Computed properties of Th2N2BrCl (P4mm)

This crystal was derived from ThNBr (P4/nmm) by making a 1 + 1 superlattice of Br and Cl (100) planes (on the ordered crystal's own axes).

Our DFT code relaxed the cell in r2SCAN, with our DFT code's soft PAW datasets, plane waves to 500 eV, Gaussian smearing of 0.02 eV. That geometry also served for the hybrid HSE06 (VASP). A copy was also relaxed with PBEsol (our DFT code) and r2SCAN+SOC (our DFT code).

Computing times, on virtual CPUs of a shared Intel Xeon (Granite Rapids) server
Method | k-points | One run
r2SCAN (our DFT code) | 7×7×4 | 74 s on 1 CPU
r2SCAN (VASP) | 7×7×4 | not given
PBEsol (our DFT code) | 7×7×4 | 28 s on 1 CPU
r2SCAN+SOC (our DFT code) | 7×7×4 | 2.1 min on 2 CPUs
HSE06 (VASP) | 4×4×2 | not given
One run is the wall time to compute the 6-atom cell from scratch, at fixed geometry with those k-points, plus any analysis of its bands, orbitals and charges, which differs between methods.

The formation energy's elemental references include the Br2 molecule.

The crystal is tetragonal (P4mm). Its primitive cell in fractional coordinates:
a, b, c = 4.088, 4.088, 7.411 Å; α, β, γ = 90°, 90°, 90°
N 0 0 0.9966
N 0.5 0.5 0.9966
Cl 0 0.5 0.6401
Br 0.5 0 0.3766
Th 0.5 0 0.8394
Th 0 0.5 0.1506

Band gap (eV): r2SCAN gives 2.91, HSE06 gives 3.72, PBEsol gives 2.32, r2SCAN+SOC gives 2.92
Formation energy (eV/atom): r2SCAN gives −2.369, PBEsol gives −2.154, r2SCAN+SOC gives −2.359
Volume per atom (Å³): r2SCAN gives 20.65, PBEsol gives 19.69, r2SCAN+SOC gives 20.62
Mean static permittivity: PBEsol gives 22.1
Bulk modulus (GPa): r2SCAN gives 64, PBEsol gives 76
Harmonic-mean electron mass (m_e): r2SCAN gives 0.718, PBEsol gives 0.639, r2SCAN+SOC gives 0.711
Harmonic-mean hole mass (m_e): PBEsol gives 1.09, r2SCAN+SOC gives 1.14
Long-wavelength refractive index: PBEsol gives 2.52
Shear modulus (GPa): r2SCAN gives 39, PBEsol gives 43

In r2SCAN the gap is indirect; the valence edge is mainly N p; the conduction edge is mainly Th f and Th d.

At 0 K, PBEsol finds no imaginary vibration at the zone centre.